Relaxed structures: Ni5Al6

In Ni5Al6, every Ni atom was replaced by Ag or Pt. Each began in the structure of Ni5Al6, and the atoms and the lattice relaxed within its symmetry.

Ni5Al6 (Immm), relaxed in LDA (GPAW):
{"group": "Immm", "cell": {"a": 3.963, "b": 5.702, "c": 11.816}, "sites": [["Al", "4h", 0, 0.2366, 0.5], ["Al", "8l", 0, 0.2571, 0.1614], ["Ni", "2a", 0, 0, 0], ["Ni", "4i", 0, 0, 0.3261], ["Ni", "4j", 0, 0.5, 0.3332]]}

Ni5Al6 (Immm), relaxed in SCAN (VASP):
{"group": "Immm", "cell": {"a": 3.994, "b": 5.703, "c": 11.919}, "sites": [["Al", "4h", 0, 0.2383, 0.5], ["Al", "8l", 0, 0.2553, 0.1626], ["Ni", "2a", 0, 0, 0], ["Ni", "4i", 0, 0, 0.3276], ["Ni", "4j", 0, 0.5, 0.3333]]}

Pt5Al6 (Immm), relaxed in PBEsol (VASP):
{"group": "Immm", "cell": {"a": 4.199, "b": 6.258, "c": 12.554}, "sites": [["Al", "4h", 0, 0.2328, 0.5], ["Al", "8l", 0, 0.2592, 0.1592], ["Pt", "2a", 0, 0, 0], ["Pt", "4i", 0, 0, 0.3326], ["Pt", "4j", 0, 0.5, 0.3288]]}

Pt5Al6 (Immm), relaxed in LDA (GPAW):
{"group": "Immm", "cell": {"a": 4.173, "b": 6.213, "c": 12.487}, "sites": [["Al", "4h", 0, 0.233, 0.5], ["Al", "8l", 0, 0.2589, 0.1591], ["Pt", "2a", 0, 0, 0], ["Pt", "4i", 0, 0, 0.3328], ["Pt", "4j", 0, 0.5, 0.3284]]}

Pt5Al6 (Immm), relaxed in SCAN (VASP):
{"group": "Immm", "cell": {"a": 4.165, "b": 6.234, "c": 12.433}, "sites": [["Al", "4h", 0, 0.2357, 0.5], ["Al", "8l", 0, 0.2567, 0.1622], ["Pt", "2a", 0, 0, 0], ["Pt", "4i", 0, 0, 0.3336], ["Pt", "4j", 0, 0.5, 0.3308]]}

Pt5Al6 (Immm), held on the lattice of Ni5Al6, relaxed in r2SCAN (VASP):
{"group": "Immm", "cell": {"a": 3.999, "b": 5.76, "c": 11.926}, "sites": [["Al", "4h", 0, 0.2274, 0.5], ["Al", "8l", 0, 0.2659, 0.1546], ["Pt", "2a", 0, 0, 0], ["Pt", "4i", 0, 0, 0.3286], ["Pt", "4j", 0, 0.5, 0.3317]]}

Pt5Al6 (Immm), held on the lattice of Ni5Al6, relaxed in PBEsol (VASP):
{"group": "Immm", "cell": {"a": 4.002, "b": 5.758, "c": 11.929}, "sites": [["Al", "4h", 0, 0.226, 0.5], ["Al", "8l", 0, 0.267, 0.1541], ["Pt", "2a", 0, 0, 0], ["Pt", "4i", 0, 0, 0.3269], ["Pt", "4j", 0, 0.5, 0.3326]]}

Pt5Al6 (Immm), held on the lattice of Ni5Al6, relaxed in SCAN (VASP):
{"group": "Immm", "cell": {"a": 3.994, "b": 5.706, "c": 11.916}, "sites": [["Al", "4h", 0, 0.2295, 0.5], ["Al", "8l", 0, 0.2628, 0.1568], ["Pt", "2a", 0, 0, 0], ["Pt", "4i", 0, 0, 0.3289], ["Pt", "4j", 0, 0.5, 0.3322]]}
